Crystal record: Au2CuZrTe4 (I-42m)

Au2CuZrTe4 was modelled from Au2CuSnTe4 (I-42m) by replacing Sn by Zr.

How was it computed?
r2SCAN: meta-GGA DFT, gave the structure
PBEsol: plane-wave DFT, relaxed for itself
PET-MAD-S 1.6: machine-learned potential, relaxed for itself

Computing times, on virtual CPUs of a shared AMD EPYC server
Method | k-points | One run
r2SCAN | 8×8×8 | 3.2 min on 1 CPU
PBEsol | 8×8×8 | 92 s on 1 CPU
r2SCAN+SOC | 8×8×8 | 2.4 min on 4 CPUs
PET-MAD-S 1.6 | n/a | under 1 s on 1 CPU
One run is the wall time to compute the 8-atom cell from scratch, at fixed geometry with those k-points, plus any analysis of its bands, orbitals and charges, which differs between methods.

A machine-learned potential finds that this structure, once disturbed, distorts and gains at least 36 meV per atom. The density of states is a broadened average over interpolated bands, and can be 20% or more from the value at the Fermi level itself.

Where are the atoms?
The crystal is tetragonal (I-42m). Its primitive cell in POSCAR format:
Au2CuZrTe4
1.0
-3.1337 3.1337 6.1967
3.1337 -3.1337 6.1967
3.1337 3.1337 -6.1967
Cu Zr Te Au
1 1 4 2
Direct
0 0 0
0.5 0.5 0
0.8847 0.3564 0
0.6436 0.6436 0.5283
0.3564 0.8847 0
0.1153 0.1153 0.4717
0.25 0.75 0.5
0.75 0.25 0.5

What does the calculation predict?
Property | r2SCAN | PBEsol | PET-MAD-S 1.6
Formation energy (eV/atom) | −0.250 | −0.125 | −0.273
Volume per atom (Å³) | 30.43 | 29.48 | 30.23
Density of states at E_F (states/eV per atom) | 0.82 | 0.80 | n/a
Highest phonon at Γ (cm⁻¹) | n/a | 213 | 204

It has no band gap in r2SCAN.

What is known of its stability?
At 0 K, r2SCAN finds it unstable against strain.